Relaxed structures: MnAlGe

In MnAlGe, one Al atom in 8 was replaced by Ni, In or Hg. All runs used one cell of 24 atoms, in which the atoms and the lattice relaxed.

MnAlGe (P4/nmm), spin-polarized, relaxed in HISS (doubtful):
{"group": "P4/nmm", "origin": 2, "cell": {"a": 4.087, "c": 6.059}, "sites": [["Al", "2c", 0.25, 0.25, 0.3094], ["Ge", "2c", 0.25, 0.25, 0.7197], ["Mn", "2a", 0.25, 0.75, 0]]}

Ni substituting for Al in MnAlGe (P4/nmm), 1 in 8, spin-polarized, relaxed in r2SCAN:
{"group": "I4mm", "cell": {"a": 7.648, "c": 11.994}, "sites": [["Al", "2a", 0, 0, 0.6503], ["Al", "4b", 0, 0.5, 0.1507], ["Al", "8c", 0.2485, 0.2485, 0.3499], ["Ge", "2a", 0, 0, 0.3532], ["Ge", "2a", 0, 0, 0.8593], ["Ge", "4b", 0, 0.5, 0.3596], ["Ge", "8c", 0.2405, 0.2405, 0.1426], ["Mn", "8d", 0, 0.2492, 0.5013], ["Mn", "8d", 0, 0.2515, 0.9988], ["Ni", "2a", 0, 0, 0.1463]]}

Ni substituting for Al in MnAlGe (P4/nmm), 1 in 8, spin-polarized, relaxed in PBEsol:
{"group": "I4mm", "cell": {"a": 7.597, "c": 11.762}, "sites": [["Al", "2a", 0, 0, 0.6492], ["Al", "4b", 0, 0.5, 0.1474], ["Al", "8c", 0.2487, 0.2487, 0.3516], ["Ge", "2a", 0, 0, 0.3571], ["Ge", "2a", 0, 0, 0.8621], ["Ge", "4b", 0, 0.5, 0.3628], ["Ge", "8c", 0.2381, 0.2381, 0.1388], ["Mn", "8d", 0, 0.248, 0.5015], ["Mn", "8d", 0, 0.2489, 0.9979], ["Ni", "2a", 0, 0, 0.1519]]}

Ni substituting for Al in MnAlGe (P4/nmm), 1 in 8, spin-polarized, relaxed in HISS (doubtful):
{"group": "I4mm", "cell": {"a": 8.118, "c": 12.038}, "sites": [["Al", "2a", 0, 0, 0.6546], ["Al", "4b", 0, 0.5, 0.1548], ["Al", "8c", 0.2484, 0.2484, 0.3459], ["Ge", "2a", 0, 0, 0.3533], ["Ge", "2a", 0, 0, 0.8601], ["Ge", "4b", 0, 0.5, 0.3616], ["Ge", "8c", 0.2461, 0.2461, 0.1408], ["Mn", "8d", 0, 0.2478, 0.5011], ["Mn", "8d", 0, 0.2493, 0.0007], ["Ni", "2a", 0, 0, 0.1453]]}

Ni substituting for Al in MnAlGe (P4/nmm), 1 in 8, spin-polarized, relaxed in HSE06 (doubtful):
{"group": "I4mm", "cell": {"a": 8.065, "c": 12.067}, "sites": [["Al", "2a", 0, 0, 0.6534], ["Al", "4b", 0, 0.5, 0.1533], ["Al", "8c", 0.2488, 0.2488, 0.3476], ["Ge", "2a", 0, 0, 0.3512], ["Ge", "2a", 0, 0, 0.8596], ["Ge", "4b", 0, 0.5, 0.3611], ["Ge", "8c", 0.2451, 0.2451, 0.1419], ["Mn", "8d", 0, 0.2476, 0.5015], ["Mn", "8d", 0, 0.2496, 0.0004], ["Ni", "2a", 0, 0, 0.141]]}

In substituting for Al in MnAlGe (P4/nmm), 1 in 8, spin-polarized, relaxed in r2SCAN:
{"group": "I4mm", "cell": {"a": 7.789, "c": 12.036}, "sites": [["Al", "2a", 0, 0, 0.6503], ["Al", "4b", 0, 0.5, 0.1488], ["Al", "8c", 0.2493, 0.2493, 0.8499], ["Ge", "2a", 0, 0, 0.37], ["Ge", "2a", 0, 0, 0.8598], ["Ge", "4b", 0, 0.5, 0.3573], ["Ge", "8c", 0.2447, 0.2447, 0.6399], ["In", "2a", 0, 0, 0.1572], ["Mn", "8d", 0, 0.2505, 0.4999], ["Mn", "8d", 0, 0.2552, 0.998]]}

In substituting for Al in MnAlGe (P4/nmm), 1 in 8, spin-polarized, relaxed in PBEsol:
{"group": "I4mm", "cell": {"a": 7.747, "c": 11.72}, "sites": [["Al", "2a", 0, 0, 0.6434], ["Al", "4b", 0, 0.5, 0.1466], ["Al", "8c", 0.2494, 0.2494, 0.8527], ["Ge", "2a", 0, 0, 0.3779], ["Ge", "2a", 0, 0, 0.8616], ["Ge", "4b", 0, 0.5, 0.3608], ["Ge", "8c", 0.2454, 0.2454, 0.6355], ["In", "2a", 0, 0, 0.1588], ["Mn", "8d", 0, 0.2525, 0.9979], ["Mn", "8d", 0, 0.2559, 0.4998]]}

In substituting for Al in MnAlGe (P4/nmm), 1 in 8, spin-polarized, relaxed in HISS (doubtful):
{"group": "I4mm", "cell": {"a": 8.257, "c": 12.175}, "sites": [["Al", "2a", 0, 0, 0.6543], ["Al", "4b", 0, 0.5, 0.1538], ["Al", "8c", 0.2489, 0.2489, 0.845], ["Ge", "2a", 0, 0, 0.3715], ["Ge", "2a", 0, 0, 0.8602], ["Ge", "4b", 0, 0.5, 0.3583], ["Ge", "8c", 0.2454, 0.2454, 0.6394], ["In", "2a", 0, 0, 0.1606], ["Mn", "8d", 0, 0.2531, 0.9984], ["Mn", "8d", 0, 0.2532, 0.4995]]}

In substituting for Al in MnAlGe (P4/nmm), 1 in 8, spin-polarized, relaxed in HSE06 (doubtful):
{"group": "I4mm", "cell": {"a": 8.218, "c": 12.171}, "sites": [["Al", "2a", 0, 0, 0.6528], ["Al", "4b", 0, 0.5, 0.1524], ["Al", "8c", 0.2488, 0.2488, 0.8464], ["Ge", "2a", 0, 0, 0.3723], ["Ge", "2a", 0, 0, 0.8602], ["Ge", "4b", 0, 0.5, 0.3583], ["Ge", "8c", 0.2453, 0.2453, 0.6391], ["In", "2a", 0, 0, 0.16], ["Mn", "8d", 0, 0.2532, 0.9983], ["Mn", "8d", 0, 0.2534, 0.4996]]}

Hg substituting for Al in MnAlGe (P4/nmm), 1 in 8, spin-polarized, relaxed in r2SCAN:
{"group": "I4mm", "cell": {"a": 7.766, "c": 12.053}, "sites": [["Al", "2a", 0, 0, 0.6499], ["Al", "4b", 0, 0.5, 0.1487], ["Al", "8c", 0.2496, 0.2496, 0.8494], ["Ge", "2a", 0, 0, 0.3711], ["Ge", "2a", 0, 0, 0.8601], ["Ge", "4b", 0, 0.5, 0.3571], ["Ge", "8c", 0.2457, 0.2457, 0.6397], ["Hg", "2a", 0, 0, 0.1609], ["Mn", "8d", 0, 0.2514, 0.5], ["Mn", "8d", 0, 0.255, 0.9975]]}

Hg substituting for Al in MnAlGe (P4/nmm), 1 in 8, spin-polarized, relaxed in PBEsol:
{"group": "I4mm", "cell": {"a": 7.718, "c": 11.811}, "sites": [["Al", "2a", 0, 0, 0.6461], ["Al", "4b", 0, 0.5, 0.1467], ["Al", "8c", 0.2493, 0.2493, 0.8513], ["Ge", "2a", 0, 0, 0.3762], ["Ge", "2a", 0, 0, 0.8617], ["Ge", "4b", 0, 0.5, 0.3604], ["Ge", "8c", 0.2469, 0.2469, 0.6361], ["Hg", "2a", 0, 0, 0.1632], ["Mn", "8d", 0, 0.2518, 0.9974], ["Mn", "8d", 0, 0.2541, 0.4999]]}

Hg substituting for Al in MnAlGe (P4/nmm), 1 in 8, spin-polarized, relaxed in HISS (doubtful):
{"group": "I4mm", "cell": {"a": 8.256, "c": 12.377}, "sites": [["Al", "2a", 0, 0, 0.6562], ["Al", "4b", 0, 0.5, 0.1561], ["Al", "8c", 0.2497, 0.2497, 0.8426], ["Ge", "2a", 0, 0, 0.3663], ["Ge", "2a", 0, 0, 0.8584], ["Ge", "4b", 0, 0.5, 0.3573], ["Ge", "8c", 0.2425, 0.2425, 0.6413], ["Hg", "2a", 0, 0, 0.1596], ["Mn", "8d", 0, 0.2518, 0.4996], ["Mn", "8d", 0, 0.2523, 0.9997]]}

Hg substituting for Al in MnAlGe (P4/nmm), 1 in 8, spin-polarized, relaxed in HSE06 (doubtful):
{"group": "I4mm", "cell": {"a": 8.217, "c": 12.128}, "sites": [["Al", "2a", 0, 0, 0.6523], ["Al", "4b", 0, 0.5, 0.1522], ["Al", "8c", 0.2485, 0.2485, 0.8466], ["Ge", "2a", 0, 0, 0.371], ["Ge", "2a", 0, 0, 0.8608], ["Ge", "4b", 0, 0.5, 0.3589], ["Ge", "8c", 0.2446, 0.2446, 0.6389], ["Hg", "2a", 0, 0, 0.1598], ["Mn", "8d", 0, 0.2533, 0.4989], ["Mn", "8d", 0, 0.2534, 0.9992]]}
